Cubic CdRhNiPb from first principles

CdRhNiPb was modelled from MgRhNiIn (F-43m) by replacing Mg by Cd, then replacing In by Pb.

Structure relaxed by r2SCAN in our DFT code. Relaxed separately: the hybrid HSE06 (our DFT code), the machine-learned potential MACE-MPA-0 and rMS-RPBEl (VASP).

Computing times, on virtual CPUs of a shared AMD EPYC server
Method | k-points | One run
r2SCAN (our DFT code) | 10×10×10 | 34 s on 1 CPU
r2SCAN (VASP) | 10×10×10 | not given
rSCAN (GPAW) | 10×10×10 | not given
rMS-RPBEl (VASP) | 10×10×10 | not given
HSE06 (our DFT code) | 8×8×8 | 40 s on 4 CPUs
HISS (our DFT code) | 8×8×8 | 57 s on 4 CPUs
MACE-MPA-0 | n/a | under 1 s on 1 CPU
One run is the wall time to compute the 4-atom cell from scratch, at fixed geometry with those k-points, plus any analysis of its bands, orbitals and charges, which differs between methods.

The properties listed below are for a state with no moment on Ni. The Fermi velocity is from interpolated bands, which at times puts it 10 to 20% too low. HSE06 tends to make a metal's bands too wide and its moments too large, so a GGA is often nearer to measurement. rMS-RPBEl is a regularised meta-GGA “made simple”, meant for molecules on metals. The density of states is a broadened average over interpolated bands, and can be 20% or more from the value at the Fermi level itself.

data_CdRhNiPb
_symmetry_space_group_name_H-M 'F-43m'
_symmetry_Int_Tables_number 216
_cell_length_a 6.431
_cell_length_b 6.431
_cell_length_c 6.431
_cell_angle_alpha 90
_cell_angle_beta 90
_cell_angle_gamma 90
loop_
_atom_site_label
_atom_site_fract_x
_atom_site_fract_y
_atom_site_fract_z
Cd1 0 0 0
Ni1 0.25 0.25 0.25
Rh1 0.25 0.25 0.75
Pb1 0 0 0.5

Property | r2SCAN | HSE06 | MACE-MPA-0 | rMS-RPBEl
Formation energy (eV/atom) | 0.071 | −0.050 | 0.070 | 0.115
Volume per atom (Å³) | 16.63 | 16.47 | 17.23 | 16.71
Bulk modulus (GPa) | n/a | n/a | 105 | n/a
Density of states at E_F (states/eV per atom) | 0.77 | 0.48 | n/a | 0.84
Highest phonon at Γ (cm⁻¹) | 160 | 162 | 142 | n/a
Mean Fermi velocity (10⁵ m/s) | 4.5 | 7.2 | n/a | 4.2

It has no band gap in r2SCAN, and the states at the Fermi level are mainly Rh d and Ni d. It has none in HSE06 or HISS either. The hybrid HISS in our DFT code disagrees on the bulk modulus, giving 144 GPa.

At 0 K, r2SCAN finds no imaginary vibration at the zone centre, though HSE06 finds almost no stiffness against one strain. In r2SCAN it is unstable against its elements.